Computed properties of Ga3AlAs3Bi (Amm2)

This crystal was built from Ga3AlAs3Sb (Amm2; itself made from GaAs by substitution) by replacing Sb by Bi.

VASP relaxed the cell in r2SCAN, with PBE PAW potentials (Al, Ga_d, As, Bi_d), a 450 eV cutoff, Gaussian smearing of 0.02 eV. A copy was also relaxed with PBEsol (VASP) and the machine-learned potential PET-OMAD-S+D3(BJ).

Computing times, on virtual CPUs of a shared Intel Xeon server
Method | k-points | One run
r2SCAN (VASP) | 6×4×4 | not given
r2SCAN (GPAW) | 6×4×4 | 1.9 min on 4 CPUs
PBEsol (VASP) | 6×4×4 | not given
r2SCAN+D4 (VASP) | 6×4×4 | not given
PET-OMAD-S+D3(BJ) | n/a | under 1 s on 1 CPU
One run is the wall time to compute the 8-atom cell from scratch, at fixed geometry with those k-points, plus any analysis of its bands, orbitals and charges, which differs between methods.

The crystal is orthorhombic, Amm2 (No. 38), with a = 4.125 Å, b = 8.267 Å, c = 11.692 Å. Its sites are Al 2b (1/2, 0, 0.5017); Ga 4d (0, 0.263, 0.2558), 2b (1/2, 0, 0.9859); As 4e (1/2, 0.249, 0.3751), 2a (0, 0, 0.6251); Bi 2a (0, 0, 0.1255). Al has 4 As at 2.52 to 2.54 Å.

Method | Formation energy (eV/atom) | Volume per atom (Å³) | Bulk modulus (GPa)
r2SCAN | −0.328 | 24.92 | n/a
PBEsol | −0.196 | 24.83 | n/a
PET-OMAD-S+D3(BJ) | −0.146 | 23.97 | 61

It has no band gap in r2SCAN. The tight-binding model GFN1-xTB disagrees on the volume per atom, giving 26.77 Å³.

At 0 K, PET-OMAD-S+D3(BJ) finds no imaginary vibration in a supercell of 16 atoms.